Crystal record: Ca2Bi2O7 (C2/m)

This crystal was built from Ba2As2O7 (C2/m) by replacing As by Bi, then replacing Ba by Ca.

VASP relaxed the cell in r2SCAN, with PBE PAW potentials (O, Ca_sv, Bi_d), a 520 eV cutoff, Gaussian smearing of 0.1 eV. That geometry also served for the hybrid HSE06 (VASP). A copy was also relaxed with PBEsol (VASP).

Computing times, on virtual CPUs of a shared Intel Xeon server
Method | k-points | One run
r2SCAN (VASP) | 6×6×6 | 4.2 min on 8 CPUs
PBEsol (VASP) | 6×6×6 | 4 min on 2 CPUs
HSE06 (VASP) | 3×3×3 | 3.8 min on 16 CPUs
One run is the wall time to compute the 11-atom cell from scratch, at fixed geometry with those k-points, plus any analysis of its bands, orbitals and charges, which differs between methods.

Spin-orbit coupling is left out of the properties listed below, though the crystal holds Bi. Optical values are for the mean permittivity over polarisations, from direct transitions, broadened by 0.1 eV or more, and lack excitons, local fields and phonons. They have a k-mesh of their own (8×8×8), which can leave them a few per cent off. For HSE06 they come from the transitions of r2SCAN, all moved by the difference between the direct gaps, which can jump by a few tenths of an eV where that gap changes its k-point or its bands. The onset of absorption is not the band gap. In tests on known crystals, it was typically 23% too low in PBEsol and 8% too low in r2SCAN, but 9% too high with the hybrid HSE06. In tests on transparent crystals, the index at 589 nm was typically 11% too high in PBEsol and 6% too high in r2SCAN, and 3 or 4% off with the hybrid HSE06.

data_Ca2Bi2O7
_symmetry_space_group_name_H-M 'C2/m'
_symmetry_Int_Tables_number 12
_cell_length_a 7.12
_cell_length_b 9.988
_cell_length_c 5.531
_cell_angle_alpha 90
_cell_angle_beta 100.85
_cell_angle_gamma 90
loop_
_atom_site_label
_atom_site_fract_x
_atom_site_fract_y
_atom_site_fract_z
O1 0 0 0.5
O2 0.5637 0 0.2756
O3 0.2363 0.171 0.2013
Bi1 0.2567 0 0.3881
Ca1 0 0.3063 0

Band gap (eV): r2SCAN gives 1.45, HSE06 gives 2.53, PBEsol gives 0.93
Formation energy (eV/atom): r2SCAN gives −1.757, PBEsol gives −1.669
Volume per atom (Å³): r2SCAN gives 17.56, PBEsol gives 17.42
Onset of strong absorption (10 per μm), in eV: r2SCAN gives 2.21, HSE06 gives 3.08, PBEsol gives 1.73
Reflectance at 589 nm (%): r2SCAN gives 19.4, HSE06 gives 12.8, PBEsol gives 22.9

In r2SCAN the gap is indirect; the valence edge is mainly O p; the conduction edge is mainly O p and Bi s.

At 0 K, the machine-learned potential SevenNet-0 finds it unstable, with imaginary vibration at the zone centre (down to 43i cm⁻¹).